Relaxed structures: PtPbBiO6

Biaxial strain was applied to PtPbBiO6 in the (0001) plane. Positive strain is tensile. The atoms and the rest of the lattice relaxed, so that the only stress is the imposed one.

PtPbBiO6 (P312), relaxed in vdW-DF3-opt2 (Quantum ESPRESSO):
{"group": "P312", "cell": {"a": 5.509, "c": 4.844}, "sites": [["Bi", "1b", 0, 0, 0.5], ["O", "6l", 0.3574, 0.0433, 0.2687], ["Pb", "1c", "1/3", "2/3", 0], ["Pt", "1f", "2/3", "1/3", 0.5]]}

PtPbBiO6 (P312), -1.2% biaxial strain in the (0001) plane, relaxed in r2SCAN (our DFT code):
{"group": "P312", "cell": {"a": 5.382, "c": 4.973}, "sites": [["Bi", "1b", 0, 0, 0.5], ["O", "6l", 0.3532, 0.0396, 0.2732], ["Pb", "1c", "1/3", "2/3", 0], ["Pt", "1f", "2/3", "1/3", 0.5]]}

PtPbBiO6 (P312), -1.2% biaxial strain in the (0001) plane, relaxed in PBEsol (our DFT code):
{"group": "P312", "cell": {"a": 5.394, "c": 4.971}, "sites": [["Bi", "1b", 0, 0, 0.5], ["O", "6l", 0.3566, 0.0432, 0.2728], ["Pb", "1c", "1/3", "2/3", 0], ["Pt", "1f", "2/3", "1/3", 0.5]]}

PtPbBiO6 (P312), -1.2% biaxial strain in the (0001) plane, relaxed in vdW-DF3-opt2 (Quantum ESPRESSO):
{"group": "P312", "cell": {"a": 5.443, "c": 4.935}, "sites": [["Bi", "1b", 0, 0, 0.5], ["O", "6l", 0.3564, 0.0428, 0.2694], ["Pb", "1c", "1/3", "2/3", 0], ["Pt", "1f", "2/3", "1/3", 0.5]]}

PtPbBiO6 (P312), -1.2% biaxial strain in the (0001) plane, relaxed in HSE06 (our DFT code):
{"group": "P312", "cell": {"a": 5.337, "c": 4.956}, "sites": [["Bi", "1b", 0, 0, 0.5], ["O", "6l", 0.3504, 0.0355, 0.2753], ["Pb", "1c", "1/3", "2/3", 0], ["Pt", "1f", "2/3", "1/3", 0.5]]}

PtPbBiO6 (P312), +1.2% biaxial strain in the (0001) plane, relaxed in r2SCAN (our DFT code):
{"group": "P312", "cell": {"a": 5.512, "c": 4.799}, "sites": [["Bi", "1b", 0, 0, 0.5], ["O", "6l", 0.3547, 0.0405, 0.2721], ["Pb", "1c", "1/3", "2/3", 0], ["Pt", "1f", "2/3", "1/3", 0.5]]}

PtPbBiO6 (P312), +1.2% biaxial strain in the (0001) plane, relaxed in PBEsol (our DFT code):
{"group": "P312", "cell": {"a": 5.525, "c": 4.793}, "sites": [["Bi", "1b", 0, 0, 0.5], ["O", "6l", 0.3586, 0.0443, 0.2714], ["Pb", "1c", "1/3", "2/3", 0], ["Pt", "1f", "2/3", "1/3", 0.5]]}

PtPbBiO6 (P312), +1.2% biaxial strain in the (0001) plane, relaxed in vdW-DF3-opt2 (Quantum ESPRESSO):
{"group": "P312", "cell": {"a": 5.575, "c": 4.754}, "sites": [["Bi", "1b", 0, 0, 0.5], ["O", "6l", 0.3584, 0.0436, 0.268], ["Pb", "1c", "1/3", "2/3", 0], ["Pt", "1f", "2/3", "1/3", 0.5]]}

PtPbBiO6 (P312), +1.2% biaxial strain in the (0001) plane, relaxed in HSE06 (our DFT code):
{"group": "P312", "cell": {"a": 5.467, "c": 4.797}, "sites": [["Bi", "1b", 0, 0, 0.5], ["O", "6l", 0.3512, 0.0365, 0.2753], ["Pb", "1c", "1/3", "2/3", 0], ["Pt", "1f", "2/3", "1/3", 0.5]]}

PtPbBiO6 (P312), +2.4% biaxial strain in the (0001) plane, relaxed in r2SCAN (our DFT code):
{"group": "P312", "cell": {"a": 5.578, "c": 4.713}, "sites": [["Bi", "1b", 0, 0, 0.5], ["O", "6l", 0.3555, 0.0406, 0.2717], ["Pb", "1c", "1/3", "2/3", 0], ["Pt", "1f", "2/3", "1/3", 0.5]]}

PtPbBiO6 (P312), +2.4% biaxial strain in the (0001) plane, relaxed in PBEsol (our DFT code):
{"group": "P312", "cell": {"a": 5.591, "c": 4.704}, "sites": [["Bi", "1b", 0, 0, 0.5], ["O", "6l", 0.3597, 0.0446, 0.2707], ["Pb", "1c", "1/3", "2/3", 0], ["Pt", "1f", "2/3", "1/3", 0.5]]}

PtPbBiO6 (P312), +2.4% biaxial strain in the (0001) plane, relaxed in vdW-DF3-opt2 (Quantum ESPRESSO):
{"group": "P312", "cell": {"a": 5.641, "c": 4.665}, "sites": [["Bi", "1b", 0, 0, 0.5], ["O", "6l", 0.3596, 0.0438, 0.2673], ["Pb", "1c", "1/3", "2/3", 0], ["Pt", "1f", "2/3", "1/3", 0.5]]}

PtPbBiO6 (P312), +2.4% biaxial strain in the (0001) plane, relaxed in HSE06 (our DFT code):
{"group": "P312", "cell": {"a": 5.531, "c": 4.719}, "sites": [["Bi", "1b", 0, 0, 0.5], ["O", "6l", 0.3517, 0.0367, 0.2753], ["Pb", "1c", "1/3", "2/3", 0], ["Pt", "1f", "2/3", "1/3", 0.5]]}

PtPbBiO6 (P312), +2.4% biaxial strain in the (0001) plane, other dimensions held, relaxed in r2SCAN (our DFT code):
{"group": "P312", "cell": {"a": 5.578, "c": 4.887}, "sites": [["Bi", "1b", 0, 0, 0.5], ["O", "6l", 0.3561, 0.0433, 0.2772], ["Pb", "1c", "1/3", "2/3", 0], ["Pt", "1f", "2/3", "1/3", 0.5]]}

PtPbBiO6 (P312), +2.4% biaxial strain in the (0001) plane, other dimensions held, relaxed in PBEsol (our DFT code):
{"group": "P312", "cell": {"a": 5.591, "c": 4.883}, "sites": [["Bi", "1b", 0, 0, 0.5], ["O", "6l", 0.3604, 0.047, 0.2769], ["Pb", "1c", "1/3", "2/3", 0], ["Pt", "1f", "2/3", "1/3", 0.5]]}

PtPbBiO6 (P312), +2.4% biaxial strain in the (0001) plane, other dimensions held, relaxed in vdW-DF3-opt2 (Quantum ESPRESSO):
{"group": "P312", "cell": {"a": 5.641, "c": 4.844}, "sites": [["Bi", "1b", 0, 0, 0.5], ["O", "6l", 0.3602, 0.0464, 0.2732], ["Pb", "1c", "1/3", "2/3", 0], ["Pt", "1f", "2/3", "1/3", 0.5]]}

PtPbBiO6 (P312), +2.4% biaxial strain in the (0001) plane, other dimensions held, relaxed in HSE06 (our DFT code):
{"group": "P312", "cell": {"a": 5.531, "c": 4.877}, "sites": [["Bi", "1b", 0, 0, 0.5], ["O", "6l", 0.352, 0.0388, 0.2797], ["Pb", "1c", "1/3", "2/3", 0], ["Pt", "1f", "2/3", "1/3", 0.5]]}
